Relaxed structures: ScCuO2

Shear strain was applied to ScCuO2 between [11-20] and [1-100]. The strain is the decrease of the right angle between them, in hundredths of a radian. Only the atoms relaxed in the strained cells.

ScCuO2 (R-3m), relaxed in PBEsol+D3(BJ)-ATM (our DFT code):
{"group": "R-3m", "cell": {"a": 3.176, "c": 16.897}, "sites": [["Cu", "3a", 0, 0, 0], ["O", "6c", 0, 0, 0.1068], ["Sc", "3b", 0, 0, 0.5]]}

ScCuO2 (R-3m), +0.75% shear strain between [11-20] and [1-100], relaxed in PBEsol (VASP):
{"group": "P-1", "cell": {"a": 3.197, "b": 3.207, "c": 5.955, "alpha": 74.45, "beta": 74.46, "gamma": 60.32}, "sites": [["Cu", "1a", 0, 0, 0], ["O", "2i", 0.107, 0.1062, 0.679], ["Sc", "1h", 0.5, 0.5, 0.5]]}

ScCuO2 (R-3m), +0.75% shear strain between [11-20] and [1-100], relaxed in PBE+U (SIESTA):
{"group": "P-1", "cell": {"a": 3.228, "b": 3.239, "c": 6.069, "alpha": 74.59, "beta": 74.61, "gamma": 60.32}, "sites": [["Cu", "1a", 0, 0, 0], ["O", "2i", 0.1077, 0.1071, 0.6768], ["Sc", "1h", 0.5, 0.5, 0.5]]}

ScCuO2 (R-3m), +1.5% shear strain between [11-20] and [1-100], relaxed in PBEsol (VASP):
{"group": "P-1", "cell": {"a": 3.186, "b": 3.207, "c": 5.953, "alpha": 74.51, "beta": 74.55, "gamma": 60.65}, "sites": [["Cu", "1a", 0, 0, 0], ["O", "2i", 0.1069, 0.1054, 0.6791], ["Sc", "1h", 0.5, 0.5, 0.5]]}

ScCuO2 (R-3m), +1.5% shear strain between [11-20] and [1-100], relaxed in PBE+U (SIESTA):
{"group": "P-1", "cell": {"a": 3.217, "b": 3.239, "c": 6.067, "alpha": 74.66, "beta": 74.69, "gamma": 60.65}, "sites": [["Cu", "1a", 0, 0, 0], ["O", "2i", 0.1077, 0.1064, 0.6768], ["Sc", "1h", 0.5, 0.5, 0.5]]}

ScCuO2 (R-3m), +2.25% shear strain between [11-20] and [1-100], relaxed in PBEsol (VASP):
{"group": "P-1", "cell": {"a": 3.176, "b": 3.207, "c": 5.951, "alpha": 74.57, "beta": 74.63, "gamma": 60.97}, "sites": [["Cu", "1a", 0, 0, 0], ["O", "2i", 0.1068, 0.1046, 0.6791], ["Sc", "1h", 0.5, 0.5, 0.5]]}

ScCuO2 (R-3m), +2.25% shear strain between [11-20] and [1-100], relaxed in PBEsol+D3(BJ)-ATM (our DFT code):
{"group": "P-1", "cell": {"a": 3.146, "b": 3.177, "c": 5.918, "alpha": 74.64, "beta": 74.69, "gamma": 60.97}, "sites": [["Cu", "1a", 0, 0, 0], ["O", "2i", 0.1067, 0.1041, 0.6797], ["Sc", "1h", 0.5, 0.5, 0.5]]}

ScCuO2 (R-3m), +2.25% shear strain between [11-20] and [1-100], relaxed in r2SCAN+D3(BJ) (our DFT code):
{"group": "P-1", "cell": {"a": 3.169, "b": 3.2, "c": 5.957, "alpha": 74.62, "beta": 74.68, "gamma": 60.97}, "sites": [["Cu", "1a", 0, 0, 0], ["O", "2i", 0.1067, 0.1045, 0.6795], ["Sc", "1h", 0.5, 0.5, 0.5]]}

ScCuO2 (R-3m), +2.25% shear strain between [11-20] and [1-100], relaxed in PBE+U (SIESTA):
{"group": "P-1", "cell": {"a": 3.207, "b": 3.239, "c": 6.065, "alpha": 74.72, "beta": 74.77, "gamma": 60.97}, "sites": [["Cu", "1a", 0, 0, 0], ["O", "2i", 0.1076, 0.1058, 0.6768], ["Sc", "1h", 0.5, 0.5, 0.5]]}
